Cubic V3Cu from first principles

This crystal was built from V3Au (Pm-3m) by replacing Au by Cu.

Method
Structure relaxed by r2SCAN in the program VASP. Relaxed separately: the machine-learned potential PET-OMAD-S.

Computing times, on virtual CPUs of a shared Intel Xeon server
Method | k-points | One run
r2SCAN (VASP) | 10×10×10 | not given
r2SCAN (GPAW) | 10×10×10 | 2.1 min on 2 CPUs
LAK (VASP) | 10×10×10 | not given
PET-OMAD-S | n/a | under 1 s on 1 CPU
One run is the wall time to compute the 4-atom cell from scratch, at fixed geometry with those k-points, plus any analysis of its bands, orbitals and charges, which differs between methods.

A machine-learned potential finds that this structure, once disturbed, distorts and gains at least 19 meV per atom. The Fermi velocity is from interpolated bands, which at times puts it 10 to 20% too low. The density of states is a broadened average over interpolated bands, and can be 20% or more from the value at the Fermi level itself.

Structure
The crystal is cubic (Pm-3m). Its primitive cell in fractional coordinates:
a, b, c = 3.725, 3.725, 3.725 Å; α, β, γ = 90°, 90°, 90°
V 0 0.5 0.5
V 0.5 0.5 0
V 0.5 0 0.5
Cu 0 0 0

Properties
Property | r2SCAN | PET-OMAD-S
Formation energy (eV/atom) | 0.142 | 0.114
Volume per atom (Å³) | 12.92 | 12.54
Bulk modulus (GPa) | n/a | 183
Density of states at E_F (states/eV per atom) | 1.56 | n/a
Mean Fermi velocity (10⁵ m/s) | 2.4 | n/a

It has no band gap in r2SCAN, and the states at the Fermi level are mainly V d.

Stability
At 0 K, PET-OMAD-S finds it unstable, with imaginary vibration in a supercell of 32 atoms (down to 116i cm⁻¹). In r2SCAN it is unstable against its elements.